Relaxed structures from a DFT study of P on In's site in InSb (F-43m)

They can include metastable forms and reference structures, such as a clean host or a free molecule. Learned potentials proposed many of the starting structures, and made any amorphous part.

A periodic cell (In26PSb27, charge -3, net moment 1 μB), relaxed in DD-RSH-CAM:
54
Lattice="9.7811 0 -9.7811 0 9.7811 -9.7811 9.7811 9.7811 0" pbc="T T T"
In 12.854 12.897 -19.515
In 16.229 16.297 -19.484
Sb 11.063 11.079 -18.273
Sb 14.577 14.551 -17.964
Sb 17.821 17.971 -17.839
In 12.952 9.984 -16.401
In 13.039 16.264 -16.325
In 9.713 6.576 -16.246
In 16.279 13.073 -16.24
Sb 11.438 8.222 -14.696
Sb 8.146 11.486 -14.715
Sb 11.39 14.604 -14.741
Sb 14.7 17.935 -14.73
Sb 14.744 11.34 -14.598
Sb 17.99 14.616 -14.587
In 6.537 6.519 -13.053
In 9.766 9.829 -13.074
In 13.106 13.083 -13.073
In 9.889 16.348 -13.054
In 13.041 6.588 -13.016
In 16.525 9.93 -12.807
In 19.404 12.85 -12.803
Sb 11.402 4.877 -11.446
Sb 8.159 8.18 -11.411
Sb 14.698 8.207 -11.393
Sb 4.854 11.457 -11.446
Sb 11.412 11.469 -11.433
Sb 14.74 14.66 -11.376
Sb 8.152 14.782 -11.413
Sb 11.456 18.067 -11.425
Sb 18.43 10.892 -10.88
P 9.13 17.951 -10.348
In 16.529 12.898 -9.974
In 3.291 6.601 -9.856
In 9.783 6.494 -9.782
In 6.494 9.828 -9.8
In 13.039 9.824 -9.773
In 9.749 13.094 -9.804
Sb 8.116 4.888 -8.158
Sb 11.403 8.168 -8.155
Sb 14.628 11.595 -8.232
Sb 11.341 14.829 -8.219
Sb 4.874 8.219 -8.126
Sb 8.138 11.453 -8.144
In 9.863 3.161 -6.706
In 3.193 3.421 -6.575
In 6.395 0.153 -6.548
In 6.558 6.601 -6.511
In 9.797 9.824 -6.501
Sb 4.894 4.956 -4.892
Sb 11.377 11.551 -4.905
Sb 8.176 8.21 -4.838
In 13.061 9.829 -3.399
In 6.548 3.326 -3.235

A periodic cell (In26PSb27, charge -1, net moment 1 μB), relaxed in DD-RSH-CAM:
54
Lattice="9.7811 0 -9.7811 0 9.7811 -9.7811 9.7811 9.7811 0" pbc="T T T"
In 12.945 12.919 -19.483
In 16.287 16.341 -19.475
Sb 11.089 11.14 -18.26
Sb 14.623 14.622 -17.946
Sb 17.847 18.029 -17.841
In 12.904 9.855 -16.443
In 9.866 12.922 -16.402
In 9.725 6.565 -16.275
In 16.285 13.054 -16.279
In 13.055 16.281 -16.288
In 6.488 9.846 -16.18
Sb 11.41 8.185 -14.677
Sb 14.621 11.376 -14.721
Sb 11.396 14.627 -14.715
Sb 8.175 11.488 -14.625
Sb 17.962 14.62 -14.618
Sb 14.709 17.887 -14.64
In 3.387 9.833 -13.066
In 13.066 13.057 -13.058
In 6.57 6.495 -12.998
In 13.04 6.564 -13.026
In 9.791 9.809 -13.025
In 16.302 9.818 -13.035
In 6.581 13.154 -12.985
In 9.885 16.355 -13.039
Sb 11.514 18.036 -11.465
Sb 11.455 4.897 -11.373
Sb 8.179 8.165 -11.385
Sb 14.682 8.178 -11.385
Sb 11.425 11.449 -11.394
Sb 4.943 11.487 -11.391
Sb 14.73 14.622 -11.386
Sb 8.206 14.796 -11.36
Sb 18.018 11.301 -11.302
In 9.805 6.522 -9.756
In 3.3 6.562 -9.834
In 6.538 9.809 -9.771
In 13.054 9.816 -9.756
In 9.799 13.091 -9.762
In 6.588 3.231 -9.717
Sb 11.409 14.77 -8.156
Sb 8.188 4.902 -8.099
Sb 4.894 8.184 -8.146
Sb 11.432 8.168 -8.125
Sb 8.17 11.446 -8.136
Sb 14.664 11.446 -8.097
In 3.248 3.35 -6.519
In 6.541 6.569 -6.508
In 9.806 9.816 -6.5
Sb 4.908 4.94 -4.87
Sb 8.183 8.18 -4.864
Sb 11.464 11.438 -4.882
In 0.051 3.218 -3.18
P 9.423 9.284 -0.333
